Relaxed structures: CrAu2Ni

A uniaxial stress strained CrAu2Ni along [110]. Positive strain is tensile. The atoms and the rest of the lattice relaxed, so that the only stress is the imposed one.

CrAu2Ni (I-4m2), -1.2% uniaxial strain along [110], spin-polarized, relaxed in PBEsol (VASP):
{"group": "F222", "cell": {"a": 5.344, "b": 5.412, "c": 7.949}, "sites": [["Au", "4b", 0, 0, 0.5], ["Au", "4d", 0.25, 0.25, 0.75], ["Cr", "4a", 0, 0, 0], ["Ni", "4c", 0.25, 0.25, 0.25]]}

CrAu2Ni (I-4m2), -2.4% uniaxial strain along [110], spin-polarized, relaxed in PBEsol (VASP):
{"group": "F222", "cell": {"a": 5.279, "b": 5.416, "c": 7.999}, "sites": [["Au", "4b", 0, 0, 0.5], ["Au", "4d", 0.25, 0.25, 0.75], ["Cr", "4a", 0, 0, 0], ["Ni", "4c", 0.25, 0.25, 0.25]]}

CrAu2Ni (I-4m2), -3.6% uniaxial strain along [110], spin-polarized, relaxed in PBEsol (VASP):
{"group": "F222", "cell": {"a": 5.214, "b": 5.42, "c": 8.047}, "sites": [["Au", "4b", 0, 0, 0.5], ["Au", "4d", 0.25, 0.25, 0.75], ["Cr", "4a", 0, 0, 0], ["Ni", "4c", 0.25, 0.25, 0.25]]}

CrAu2Ni (I-4m2), -3.6% uniaxial strain along [110], other dimensions held, spin-polarized, relaxed in PBEsol (VASP):
{"group": "F222", "cell": {"a": 5.214, "b": 5.409, "c": 7.898}, "sites": [["Au", "4b", 0, 0, 0.5], ["Au", "4d", 0.25, 0.25, 0.75], ["Cr", "4a", 0, 0, 0], ["Ni", "4c", 0.25, 0.25, 0.25]]}
